Trigonal SrSiTaVO8 from first principles

This crystal was derived from SrSiV2O8 (P-3) by replacing 50% of the V by Bi in an ordered pattern, then replacing Bi by Ta.

How was it computed?
Quantum ESPRESSO relaxed the cell in PBEsol, with PseudoDojo 0.4.1 norm-conserving PBEsol pseudopotentials, cutoffs of 80 Ry for the orbitals and 320 Ry for the density, and Gaussian smearing of 0.02 eV. That geometry also served for the hybrid HSE06 (VASP). A copy was also relaxed with the machine-learned potential PET-OMat-S.

Computing times, on virtual CPUs of a shared Intel Xeon server
Method | k-points | One run
PBEsol (Quantum ESPRESSO) | 5×5×4 | 2.7 min on 4 CPUs
mBEEF (VASP) | 5×5×4 | not given
r2SCAN (GPAW) | 5×5×4 | not given
LC-ωPBE (VASP) | 3×3×2 | not given
HSE06 (VASP) | 3×3×3 | not given
PET-OMat-S | n/a | under 1 s on 1 CPU
One run is the wall time to compute the 12-atom cell from scratch, at fixed geometry with those k-points, plus any analysis of its bands, orbitals and charges, which differs between methods. Semilocal runs correct the energies, forces and stresses of HSE06 (VASP) for a coarse k-mesh, and a single run's time leaves them out.

An atom moved by 0.8 Å as the cell relaxed, so its bonds may not be those that it was built with. A machine-learned potential finds that this structure, once disturbed, distorts and gains at least 8 meV per atom. The relaxed crystal lies within 0.1 Å of the higher symmetry P3m1. In a test of crystals so near a higher symmetry, about one in twenty had stopped over 1 meV per atom short of its minimum. The HSE06 k-mesh is coarse, which can put its gap about 0.05 eV off.

Where are the atoms?
The crystal is trigonal, P3 (No. 143), with a = 5.427 Å, c = 6.518 Å. Its sites are O 1b (1/3, 2/3, 0.985), 1c (2/3, 1/3, 0.992), 3d (0.1485, 0.2929, 0.341), 3d (0.3093, 0.1534, 0.667); Si 1a (0, 0, 0.504); Ta 1b (1/3, 2/3, 0.259); V 1c (2/3, 1/3, 0.741); Sr 1a (0, 0, 0.995).

What does the calculation predict?
Band gap (eV): PBEsol gives 3.06, HSE06 gives 4.55
Formation energy (eV/atom): PBEsol gives −2.744
Volume per atom (Å³): PBEsol gives 13.86, PET-OMat-S gives 14.55
Harmonic-mean electron mass (m_e): PBEsol gives 3.990, HSE06 gives 3.904

In PBEsol the gap is indirect; the valence edge is mainly O p; the conduction edge is mainly V d. LC-ωPBE typically makes a semiconductor's gap 4.5 eV too wide. The hybrid LC-ωPBE in the program VASP disagrees on the band gap, giving 10.10 eV.

What is known of its stability?
At 0 K, PET-OMat-S finds it unstable, with imaginary vibration at the zone centre (down to 40i cm⁻¹).